Crystal record: Cs4CdHgBr2 (Amm2)

Cs4CdHgBr2 was modelled from Cs2HgBr (Cmcm) by replacing 50% of the Hg by Cd in an ordered pattern.

r2SCAN: meta-GGA DFT, gave the structure
HSE06: hybrid DFT, relaxed for itself
PBEsol: plane-wave DFT, relaxed for itself
PET-MAD-S 1.6: machine-learned potential, relaxed for itself

Computing times, on virtual CPUs of a shared AMD EPYC server
Method | k-points | One run
r2SCAN | 7×7×7 | 4.2 min on 1 CPU
PBEsol | 7×7×7 | 2.2 min on 1 CPU
r2SCAN+SOC | 7×7×7 | 2.5 min on 4 CPUs
HSEsol | 6×6×6 | 78 s on 12 CPUs
HSE06 | 6×6×6 | 91 s on 12 CPUs
PET-MAD-S 1.6 | n/a | under 1 s on 1 CPU
One run is the wall time to compute the 8-atom cell from scratch, at fixed geometry with those k-points, plus any analysis of its bands, orbitals and charges, which differs between methods.

The formation energy's elemental references include the Br2 molecule. HSE06 tends to make a metal's bands too wide and its moments too large, so a GGA is often nearer to measurement. The density of states is a broadened average over interpolated bands, and can be 20% or more from the value at the Fermi level itself.

The crystal is orthorhombic, Amm2 (No. 38), with a = 5.211 Å, b = 5.269 Å, c = 30.174 Å. Its sites are Br 2a (0, 0, 0.1929), 2b (1/2, 0, 0.8075); Cs 2a (0, 0, 0.0712), 2b (1/2, 0, 0.9288), 2a (0, 0, 0.3127), 2b (1/2, 0, 0.6881); Cd 2a (0, 0, 0.4775); Hg 2b (1/2, 0, 0.5213).

At 0 K, r2SCAN finds no imaginary vibration at the zone centre.

Property | r2SCAN | HSE06 | PBEsol | PET-MAD-S 1.6
Formation energy (eV/atom) | −1.107 | −1.012 | −0.981 | −1.115
Volume per atom (Å³) | 51.78 | 54.20 | 49.19 | 51.01
Bulk modulus (GPa) | n/a | n/a | 8 | 8
Density of states within 0.4 eV of E_F (states/eV per atom) | 0.41 | 0.38 | 0.41 | n/a
Shear modulus (GPa) | n/a | n/a | 4 | 5
Debye temperature from elasticity (K) | n/a | n/a | 87 | 98

It has no band gap in r2SCAN. It has none in HSEsol or HSE06 either.